Computed properties of Mg2Pd4AuBi (R-3m)

The starting structure is a calculated one from the Alexandria database (agm004803934).

r2SCAN: meta-GGA DFT (our DFT code), gave the structure
HSE06: hybrid DFT (our DFT code), at the r2SCAN geometry
PBEsol: plane-wave DFT (our DFT code), relaxed for itself
PET-OMat-S: machine-learned potential, relaxed for itself

Computing times, on virtual CPUs of a shared AMD EPYC server
Method | k-points | One run
r2SCAN (our DFT code) | 10×10×10 | 2.6 min on 1 CPU
r2SCAN (VASP) | 10×10×10 | not given
PBEsol (our DFT code) | 10×10×10 | 72 s on 1 CPU
MVS (VASP) | 10×10×10 | not given
r2SCAN+SOC (our DFT code) | 10×10×10 | 78 s on 4 CPUs
HSE06 (our DFT code) | 10×10×10 | 61 s on 16 CPUs
HSE12s (our DFT code) | 10×10×10 | 61 s on 16 CPUs
PET-OMat-S | n/a | under 1 s on 1 CPU
One run is the wall time to compute the 8-atom cell from scratch, at fixed geometry with those k-points, plus any analysis of its bands, orbitals and charges, which differs between methods.

HSE06 tends to make a metal's bands too wide and its moments too large, so a GGA is often nearer to measurement. The density of states is a broadened average over interpolated bands, and can be 20% or more from the value at the Fermi level itself.

Formation energy (eV/atom): r2SCAN gives −0.474, PBEsol gives −0.478, PET-OMat-S gives −0.487
Volume per atom (Å³): r2SCAN gives 17.06, PBEsol gives 16.74, PET-OMat-S gives 17.62
Density of states at E_F (states/eV per atom): r2SCAN gives 0.36, HSE06 gives 0.29, PBEsol gives 0.40
Highest phonon at Γ (cm⁻¹): PBEsol gives 239, PET-OMat-S gives 228

It has no band gap in r2SCAN. It has none in HSE06 or HSE12s either.

At 0 K, PBEsol finds almost no stiffness against one strain.

The crystal is trigonal (R-3m). Its primitive cell in POSCAR format:
Mg2Pd4AuBi
1.0
2.275 -3.9405 0
-2.275 -3.9405 0
0 2.627 -7.6128
Mg Pd Au Bi
2 4 1 1
Direct
0.7414 0.7414 0.2242
0.2586 0.2586 0.7758
0.8785 0.8785 0.6356
0.1215 0.1215 0.3644
0.6238 0.6238 0.8713
0.3762 0.3762 0.1287
0 0 0
0.5 0.5 0.5